Relaxed structures: In3Ga2AlN6

In In3Ga2AlN6, one In atom in 9 (site 3 of 3) was replaced by Zn, Ge or Cd. All runs used one cell of 36 atoms, in which the atoms and the lattice relaxed.

Zn substituting for In (site 3 of 3) in In3Ga2AlN6 (P3m1), 1 in 9, relaxed in PBEsol (VASP):
{"group": "P31m", "cell": {"a": 5.738, "c": 16.427}, "sites": [["Al", "3c", 0, 0.6708, 0.1681], ["Ga", "1a", 0, 0, 0.6573], ["Ga", "2b", "1/3", "2/3", 0.6583], ["Ga", "3c", 0, 0.6658, 0.503], ["In", "1a", 0, 0, 0.3354], ["In", "2b", "1/3", "2/3", 0.0061], ["In", "2b", "1/3", "2/3", 0.3332], ["In", "3c", 0, 0.6727, 0.8268], ["N", "1a", 0, 0, 0.2035], ["N", "1a", 0, 0, 0.5389], ["N", "1a", 0, 0, 0.8839], ["N", "2b", "1/3", "2/3", 0.2005], ["N", "2b", "1/3", "2/3", 0.5397], ["N", "2b", "1/3", "2/3", 0.8765], ["N", "3c", 0, 0.6652, 0.3859], ["N", "3c", 0, 0.6674, 0.6944], ["N", "3c", 0, 0.6827, 0.054], ["Zn", "1a", 0, 0, 0.0059]]}

Ge substituting for In (site 3 of 3) in In3Ga2AlN6 (P3m1), 1 in 9, relaxed in PBEsol (VASP):
{"group": "P31m", "cell": {"a": 5.746, "c": 16.382}, "sites": [["Al", "3c", 0, 0.6729, 0.1687], ["Ga", "1a", 0, 0, 0.6569], ["Ga", "2b", "1/3", "2/3", 0.659], ["Ga", "3c", 0, 0.6651, 0.5031], ["Ge", "1a", 0, 0, 0.0088], ["In", "1a", 0, 0, 0.3367], ["In", "2b", "1/3", "2/3", 0.0047], ["In", "2b", "1/3", "2/3", 0.3329], ["In", "3c", 0, 0.6746, 0.8273], ["N", "1a", 0, 0, 0.2027], ["N", "1a", 0, 0, 0.5379], ["N", "1a", 0, 0, 0.8945], ["N", "2b", "1/3", "2/3", 0.1965], ["N", "2b", "1/3", "2/3", 0.5397], ["N", "2b", "1/3", "2/3", 0.8764], ["N", "3c", 0, 0.6639, 0.385], ["N", "3c", 0, 0.6693, 0.695], ["N", "3c", 0, 0.6982, 0.0523]]}

Cd substituting for In (site 3 of 3) in In3Ga2AlN6 (P3m1), 1 in 9, relaxed in PBEsol (VASP):
{"group": "P31m", "cell": {"a": 5.764, "c": 16.562}, "sites": [["Al", "3c", 0, 0.6661, 0.1716], ["Cd", "1a", 0, 0, 0.0026], ["Ga", "1a", 0, 0, 0.6569], ["Ga", "2b", "1/3", "2/3", 0.6559], ["Ga", "3c", 0, 0.6671, 0.5028], ["In", "1a", 0, 0, 0.3353], ["In", "2b", "1/3", "2/3", 0.0053], ["In", "2b", "1/3", "2/3", 0.336], ["In", "3c", 0, 0.6657, 0.8234], ["N", "1a", 0, 0, 0.2038], ["N", "1a", 0, 0, 0.5393], ["N", "1a", 0, 0, 0.8711], ["N", "2b", "1/3", "2/3", 0.2048], ["N", "2b", "1/3", "2/3", 0.5385], ["N", "2b", "1/3", "2/3", 0.8763], ["N", "3c", 0, 0.6589, 0.0588], ["N", "3c", 0, 0.6653, 0.6922], ["N", "3c", 0, 0.6673, 0.3868]]}
